Relaxed structures: TaMoGe2Si2

In TaMoGe2Si2, every Mo atom was replaced by Ti, V or Nb. Each began in the structure of TaMoGe2Si2, and the atoms and the lattice relaxed within its symmetry.

TaMoGe2Si2 (C2/m), relaxed in r2SCAN (our DFT code):
{"group": "C2/m", "cell": {"a": 8.789, "b": 3.294, "c": 6.592, "beta": 111.98}, "sites": [["Ge", "4i", 0.1652, 0.5, 0.333], ["Mo", "2c", 0, 0, 0.5], ["Si", "4i", 0.1642, 0.5, 0.8324], ["Ta", "2a", 0, 0, 0]]}

TaMoGe2Si2 (C2/m), relaxed in SOGGA (VASP):
{"group": "C2/m", "cell": {"a": 8.762, "b": 3.265, "c": 6.537, "beta": 111.86}, "sites": [["Ge", "4i", 0.1658, 0.5, 0.3333], ["Mo", "2c", 0, 0, 0.5], ["Si", "4i", 0.1649, 0.5, 0.8323], ["Ta", "2a", 0, 0, 0]]}

TaMoGe2Si2 (C2/m), relaxed in r2SCAN+SOC (our DFT code):
{"group": "C2/m", "cell": {"a": 8.787, "b": 3.293, "c": 6.592, "beta": 111.99}, "sites": [["Ge", "4i", 0.1651, 0.5, 0.3329], ["Mo", "2c", 0, 0, 0.5], ["Si", "4i", 0.1642, 0.5, 0.8324], ["Ta", "2a", 0, 0, 0]]}

TaMoGe2Si2 (C2/m), relaxed in HSE06 (our DFT code):
{"group": "C2/m", "cell": {"a": 8.775, "b": 3.285, "c": 6.571, "beta": 111.93}, "sites": [["Ge", "4i", 0.1651, 0.5, 0.3338], ["Mo", "2c", 0, 0, 0.5], ["Si", "4i", 0.1638, 0.5, 0.8307], ["Ta", "2a", 0, 0, 0]]}

TaMoGe2Si2 (C2/m), relaxed in optB88-vdW (CP2K):
{"group": "C2/m", "cell": {"a": 8.928, "b": 3.344, "c": 6.686, "beta": 111.98}, "sites": [["Ge", "4i", 0.164, 0.5, 0.3311], ["Mo", "2c", 0, 0, 0.5], ["Si", "4i", 0.1629, 0.5, 0.8336], ["Ta", "2a", 0, 0, 0]]}

TaTiGe2Si2 (C2/m), relaxed in PBEsol (our DFT code):
{"group": "C2/m", "cell": {"a": 8.896, "b": 3.3, "c": 6.595, "beta": 111.35}, "sites": [["Ge", "4i", 0.1645, 0.5, 0.3314], ["Si", "4i", 0.1676, 0.5, 0.8386], ["Ta", "2a", 0, 0, 0], ["Ti", "2c", 0, 0, 0.5]]}

TaTiGe2Si2 (C2/m), relaxed in SOGGA (VASP):
{"group": "C2/m", "cell": {"a": 8.882, "b": 3.285, "c": 6.567, "beta": 111.31}, "sites": [["Ge", "4i", 0.1652, 0.5, 0.3318], ["Si", "4i", 0.168, 0.5, 0.8382], ["Ta", "2a", 0, 0, 0], ["Ti", "2c", 0, 0, 0.5]]}

TaTiGe2Si2 (C2/m), relaxed in r2SCAN+SOC (our DFT code):
{"group": "C2/m", "cell": {"a": 8.903, "b": 3.319, "c": 6.645, "beta": 111.44}, "sites": [["Ge", "4i", 0.1641, 0.5, 0.33], ["Si", "4i", 0.1681, 0.5, 0.8405], ["Ta", "2a", 0, 0, 0], ["Ti", "2c", 0, 0, 0.5]]}

TaTiGe2Si2 (C2/m), relaxed in HSE06 (our DFT code):
{"group": "C2/m", "cell": {"a": 8.904, "b": 3.309, "c": 6.632, "beta": 111.41}, "sites": [["Ge", "4i", 0.1645, 0.5, 0.3301], ["Si", "4i", 0.1675, 0.5, 0.84], ["Ta", "2a", 0, 0, 0], ["Ti", "2c", 0, 0, 0.5]]}

TaVGe2Si2 (C2/m), relaxed in PBEsol (our DFT code):
{"group": "C2/m", "cell": {"a": 8.746, "b": 3.257, "c": 6.495, "beta": 111.57}, "sites": [["Ge", "4i", 0.1641, 0.5, 0.3377], ["Si", "4i", 0.164, 0.5, 0.8275], ["Ta", "2a", 0, 0, 0], ["V", "2c", 0, 0, 0.5]]}

TaVGe2Si2 (C2/m), relaxed in SOGGA (VASP):
{"group": "C2/m", "cell": {"a": 8.728, "b": 3.245, "c": 6.47, "beta": 111.53}, "sites": [["Ge", "4i", 0.1645, 0.5, 0.3379], ["Si", "4i", 0.1645, 0.5, 0.8275], ["Ta", "2a", 0, 0, 0], ["V", "2c", 0, 0, 0.5]]}

TaVGe2Si2 (C2/m), relaxed in r2SCAN+SOC (our DFT code):
{"group": "C2/m", "cell": {"a": 8.752, "b": 3.273, "c": 6.528, "beta": 111.67}, "sites": [["Ge", "4i", 0.1644, 0.5, 0.3376], ["Si", "4i", 0.1637, 0.5, 0.8276], ["Ta", "2a", 0, 0, 0], ["V", "2c", 0, 0, 0.5]]}

TaVGe2Si2 (C2/m), relaxed in HSE06 (our DFT code):
{"group": "C2/m", "cell": {"a": 8.745, "b": 3.26, "c": 6.512, "beta": 111.66}, "sites": [["Ge", "4i", 0.1644, 0.5, 0.3387], ["Si", "4i", 0.1626, 0.5, 0.8242], ["Ta", "2a", 0, 0, 0], ["V", "2c", 0, 0, 0.5]]}

TaNbGe2Si2 (C2/m), relaxed in PBEsol (our DFT code):
{"group": "C2/m", "cell": {"a": 8.942, "b": 3.309, "c": 6.62, "beta": 111.66}, "sites": [["Ge", "4i", 0.1664, 0.5, 0.33], ["Nb", "2c", 0, 0, 0.5], ["Si", "4i", 0.166, 0.5, 0.8376], ["Ta", "2a", 0, 0, 0]]}

TaNbGe2Si2 (C2/m), relaxed in SOGGA (VASP):
{"group": "C2/m", "cell": {"a": 8.921, "b": 3.296, "c": 6.593, "beta": 111.62}, "sites": [["Ge", "4i", 0.1668, 0.5, 0.3304], ["Nb", "2c", 0, 0, 0.5], ["Si", "4i", 0.1665, 0.5, 0.8376], ["Ta", "2a", 0, 0, 0]]}

TaNbGe2Si2 (C2/m), relaxed in r2SCAN+SOC (our DFT code):
{"group": "C2/m", "cell": {"a": 8.957, "b": 3.328, "c": 6.659, "beta": 111.75}, "sites": [["Ge", "4i", 0.1662, 0.5, 0.3294], ["Nb", "2c", 0, 0, 0.5], ["Si", "4i", 0.166, 0.5, 0.8384], ["Ta", "2a", 0, 0, 0]]}

TaNbGe2Si2 (C2/m), relaxed in HSE06 (our DFT code):
{"group": "C2/m", "cell": {"a": 8.947, "b": 3.318, "c": 6.646, "beta": 111.73}, "sites": [["Ge", "4i", 0.1665, 0.5, 0.3304], ["Nb", "2c", 0, 0, 0.5], ["Si", "4i", 0.1658, 0.5, 0.8373], ["Ta", "2a", 0, 0, 0]]}

TaNbGe2Si2 (C2/m), relaxed in optB88-vdW (CP2K):
{"group": "C2/m", "cell": {"a": 9.081, "b": 3.377, "c": 6.756, "beta": 111.77}, "sites": [["Ge", "4i", 0.1643, 0.5, 0.3281], ["Nb", "2c", 0, 0, 0.5], ["Si", "4i", 0.1638, 0.5, 0.8385], ["Ta", "2a", 0, 0, 0]]}
